Tetragonal HgSnSe from first principles

HgSnSe was built from HgGeSe (P21/m) by replacing Ge by Sn.

We optimised the atoms and lattice with plane-wave PBEsol in VASP, keeping the symmetry. We then ran MGGAC (VASP) on the result. For comparison we relaxed it with the machine-learned potential PET-OMat-S and r2SCAN (VASP).

Computing times, on virtual CPUs of a shared Intel Xeon server
Method | k-points | One run
PBEsol (VASP) | 9×9×4 | 3.7 min on 1 CPU
MGGAC (VASP) | 9×9×4 | 3.4 min on 2 CPUs
r2SCAN (VASP) | 9×9×4 | 3.9 min on 2 CPUs
HSE06 (VASP) | 5×5×2 | 5.5 min on 16 CPUs
PET-OMat-S | n/a | under 1 s on 1 CPU
One run is the wall time to compute the 6-atom cell from scratch, at fixed geometry with those k-points, plus any analysis of its bands, orbitals and charges, which differs between methods.

In a related crystal, the refractive index at 589 nm still moved on a denser k-mesh. Optical values are for the mean permittivity over polarisations, from direct transitions, broadened by 0.1 eV or more, and lack excitons, local fields and phonons. They have a k-mesh of their own (14×14×6), which can leave them a few per cent off. Free electrons have Gaussian fillings of 0.2 eV here, and an assumed damping of 0.1 eV. In tests on known metals, the reflectance of orange or red light was typically 5 points off, but up to 30 in coloured ones such as copper and gold. In tests on known crystals, the index and extinction at 193 nm were typically 0.1 off, and at times 0.6. MGGAC is a meta-GGA whose exchange comes from a model hole and depends on the kinetic energy density alone.

Tetragonal, P4/nmm (No. 129, origin choice 1), with a = 4.189 Å, c = 8.891 Å
Sn 2c (1/2, 0, 0.163)
Se 2c (0, 1/2, 0.158)
Hg 2c (0, 1/2, 0.496)

Formation energy (eV/atom): PBEsol gives −0.286, PET-OMat-S gives −0.284, r2SCAN gives −0.266
Volume per atom (Å³): PBEsol gives 26.00, PET-OMat-S gives 31.63, r2SCAN gives 28.02
Reflectance at 589 nm (%): PBEsol gives 65.3, MGGAC gives 55.2, r2SCAN gives 56.4
Refractive index at 589 nm: PBEsol gives 4.21, MGGAC gives 3.98, r2SCAN gives 4.46
Extinction coefficient at 193 nm: PBEsol gives 1.52, MGGAC gives 1.74, r2SCAN gives 1.57

It has no band gap in PBEsol.

At 0 K, PET-OMat-S finds it unstable, with imaginary vibration at the zone centre (down to 37i cm⁻¹).